Magnetic moments of SbCoO3 (Pnma)

The starting structure is that of BiMnO3 (Pnma), with Mn replaced by Co, and Bi replaced by Sb.

VASP relaxed the atoms and the lattice in PBE+U, with PBE PAW potentials (O, Co, Sb), a 520 eV cutoff, Gaussian smearing of 0.05 eV, U = 3.32 eV on Co d and 4×3×4 k-points along the computed cell's own vectors. r2SCAN was run once at that geometry, with no U, from the same starting spins. The spins are collinear and spin–orbit coupling is left out, so no moment has an orbital part. An atom's moment is the part within a sphere round it, so the atoms' moments needn't add up to the cell's. In a test, such moments on V to Ni lay typically 0.2 to 0.4 μB from measured ordered moments. In a test, a search of spin orders like the one below ended with antiparallel spins for three in four known antiferromagnets, and with parallel ones for seven in eight ferromagnets.

Computing times, on virtual CPUs of a shared Intel Xeon server
Method | k-points | Work | Runs | Total CPU time
PBE+U (VASP) | 4×3×4 | 1 cell of 20 atoms, relaxed | 20 | 13 h
r2SCAN (VASP) | 4×3×4 | 1 cell of 20 atoms, fixed geometry | 1 | 58 min
A total includes any relaxation, mostly from another method's geometry, and further runs for band edges, spin states, other properties or references, whose cells and meshes can differ.

A machine-learned potential finds that the relaxed structure, once disturbed, distorts and gains about 58 meV per atom or more. In a metal, r2SCAN tends to overstate moments. The PBE+U formation energy is against the pure elements, each relaxed by the same method but with no U on Co. It includes the fitted corrections of Wang et al. (2021) that the Materials Project uses: −0.687 eV for each O and −1.638 eV for each Co. In a test on known compounds, such values lay typically 0.05 eV per atom from measured enthalpies, and over 0.18 in one case of ten. It doesn't show whether the crystal is stable against other compounds.

The crystal is orthorhombic (Pnma). Its 20-atom cell in POSCAR format:
SbCoO3
1.0
5.5884 0 0
0 7.9343 0
0 0 5.2837
O Co Sb
12 4 4
Direct
0.0818 0.75 0.3417
0.5818 0.75 0.1583
0.9182 0.25 0.6583
0.4182 0.25 0.8417
0.6817 0.5752 0.6774
0.1817 0.9248 0.8226
0.3183 0.0752 0.3226
0.8183 0.4248 0.1774
0.3183 0.4248 0.3226
0.8183 0.0752 0.1774
0.6817 0.9248 0.6774
0.1817 0.5752 0.8226
0 0.5 0.5
0.5 0 0
0 0 0.5
0.5 0.5 0
0.457 0.75 0.5197
0.957 0.75 0.9803
0.543 0.25 0.4803
0.043 0.25 0.0197

Spin moments in μB, in the same order of atoms:
PBE+U: 0.00 0.00 0.00 0.00 −0.01 −0.01 0.01 0.01 −0.01 −0.01 0.01 0.01 2.68 2.68 −2.68 −2.68 0.00 0.00 0.00 0.00
r2SCAN: 0.00 0.00 0.00 0.00 −0.01 −0.01 0.01 0.01 −0.01 −0.01 0.01 0.01 2.63 2.63 −2.63 −2.63 0.00 0.00 0.00 0.00

Property | Method and value
Net spin moment of the 20-atom cell | PBE+U gives 0.00 μB, r2SCAN gives 0.00 μB
Formation energy | PBE+U gives −1.464 eV/atom
Volume | PBE+U gives 11.71 Å³ per atom

In PBE+U the state given has antiparallel spins that cancel, and no gap or one of under 0.1 eV. Its spins started with sizes of 4 μB on Co. The crystal was first relaxed from a start with parallel spins, and two other patterns of signs were then tried at that geometry. The lower lay 68 meV per atom of Co below the first state, so it was relaxed in its turn and is the one given. The first had parallel spins, with a net moment of 11.83 μB for this cell. An order that wasn't tried may lie lower. The same was done from low starting moments on Co, which ended 119 meV per atom higher, with up to 1.1 μB on Co. The relaxation kept the symmetry of the atoms and their starting spins. Any distortions of under 0.02 Å were then averaged out.